Relaxed structures: RbTe

A uniaxial stress strained RbTe along [100]. Positive strain is tensile. The atoms and the rest of the lattice relaxed, so that the only stress is the imposed one.

RbTe (Pbam), relaxed in LDA (CP2K):
{"group": "Pbam", "cell": {"a": 5.572, "b": 10.72, "c": 4.81}, "sites": [["Rb", "4h", 0.1727, 0.6328, 0.5], ["Te", "4g", 0.1494, 0.8911, 0]]}

RbTe (Pbam), +0.8% uniaxial strain along [100], relaxed in PBEsol (VASP):
{"group": "Pbam", "cell": {"a": 5.773, "b": 10.905, "c": 4.845}, "sites": [["Rb", "4h", 0.174, 0.6336, 0.5], ["Te", "4g", 0.1439, 0.8944, 0]]}

RbTe (Pbam), +0.8% uniaxial strain along [100], relaxed in r2SCAN (VASP):
{"group": "Pbam", "cell": {"a": 5.939, "b": 11.171, "c": 4.887}, "sites": [["Rb", "4h", 0.1725, 0.6344, 0.5], ["Te", "4g", 0.1411, 0.8977, 0]]}

RbTe (Pbam), +0.8% uniaxial strain along [100], relaxed in LDA (CP2K):
{"group": "Pbam", "cell": {"a": 5.617, "b": 10.7, "c": 4.801}, "sites": [["Rb", "4h", 0.1733, 0.6328, 0.5], ["Te", "4g", 0.1491, 0.8913, 0]]}

RbTe (Pbam), +1.6% uniaxial strain along [100], relaxed in PBEsol (VASP):
{"group": "Pbam", "cell": {"a": 5.819, "b": 10.885, "c": 4.838}, "sites": [["Rb", "4h", 0.1749, 0.6336, 0.5], ["Te", "4g", 0.1436, 0.8946, 0]]}

RbTe (Pbam), +1.6% uniaxial strain along [100], relaxed in r2SCAN (VASP):
{"group": "Pbam", "cell": {"a": 5.986, "b": 11.142, "c": 4.884}, "sites": [["Rb", "4h", 0.174, 0.6344, 0.5], ["Te", "4g", 0.1411, 0.8979, 0]]}

RbTe (Pbam), +1.6% uniaxial strain along [100], relaxed in LDA (CP2K):
{"group": "Pbam", "cell": {"a": 5.661, "b": 10.681, "c": 4.793}, "sites": [["Rb", "4h", 0.1738, 0.6328, 0.5], ["Te", "4g", 0.1488, 0.8915, 0]]}

RbTe (Pbam), +2.4% uniaxial strain along [100], relaxed in PBEsol (VASP):
{"group": "Pbam", "cell": {"a": 5.865, "b": 10.866, "c": 4.833}, "sites": [["Rb", "4h", 0.1759, 0.6337, 0.5], ["Te", "4g", 0.1433, 0.8948, 0]]}

RbTe (Pbam), +2.4% uniaxial strain along [100], relaxed in r2SCAN (VASP):
{"group": "Pbam", "cell": {"a": 6.033, "b": 11.114, "c": 4.882}, "sites": [["Rb", "4h", 0.1754, 0.6345, 0.5], ["Te", "4g", 0.141, 0.8981, 0]]}

RbTe (Pbam), +2.4% uniaxial strain along [100], relaxed in LDA (CP2K):
{"group": "Pbam", "cell": {"a": 5.706, "b": 10.664, "c": 4.784}, "sites": [["Rb", "4h", 0.1742, 0.6329, 0.5], ["Te", "4g", 0.1484, 0.8918, 0]]}

RbTe (Pbam), +2.4% uniaxial strain along [100], other dimensions held, relaxed in PBEsol (VASP):
{"group": "Pbam", "cell": {"a": 5.865, "b": 10.923, "c": 4.852}, "sites": [["Rb", "4h", 0.1765, 0.6336, 0.5], ["Te", "4g", 0.143, 0.8951, 0]]}

RbTe (Pbam), +2.4% uniaxial strain along [100], other dimensions held, relaxed in r2SCAN (VASP):
{"group": "Pbam", "cell": {"a": 6.033, "b": 11.199, "c": 4.893}, "sites": [["Rb", "4h", 0.1756, 0.6344, 0.5], ["Te", "4g", 0.1404, 0.8986, 0]]}

RbTe (Pbam), +2.4% uniaxial strain along [100], other dimensions held, relaxed in LDA (CP2K):
{"group": "Pbam", "cell": {"a": 5.706, "b": 10.721, "c": 4.81}, "sites": [["Rb", "4h", 0.1748, 0.6328, 0.5], ["Te", "4g", 0.148, 0.8921, 0]]}
